Relaxed structures: HfSn2STe4Se

In a sheet of HfSn2STe4Se, every Hf atom was replaced by Zr or Nb. Each began in the structure of HfSn2STe4Se, and the atoms and the in-plane lattice relaxed within its symmetry.

A sheet of ZrSn2STe4Se, relaxed in PBEsol (VASP):
9
Lattice="10.6565 0.1229 0 -0.7154 3.7177 0 0 0 16.9888" pbc="T T F"
Te 4.69 0.903 6.461
Te 7.764 3.422 6.886
S 0.77 2.076 7.199
Zr 3.034 2.511 8.122
Sn 0.076 0.015 8.695
Sn 6.823 1.313 8.698
Se 5.024 2.894 9.973
Te 2.526 0.486 10.189
Te 9.058 1.743 10.52

A sheet of NbSn2STe4Se, relaxed in PBEsol (VASP):
9
Lattice="10.7299 0.1746 0 -0.7014 3.6452 0 0 0 16.9701" pbc="T T F"
Te 4.666 0.898 6.509
Te 7.875 3.405 6.838
S 0.922 2.067 7.288
Nb 3.064 2.48 8.122
Sn 6.888 1.325 8.636
Sn 0.044 0.009 8.739
Se 5.008 2.854 9.877
Te 2.606 0.502 10.115
Te 9.04 1.74 10.534
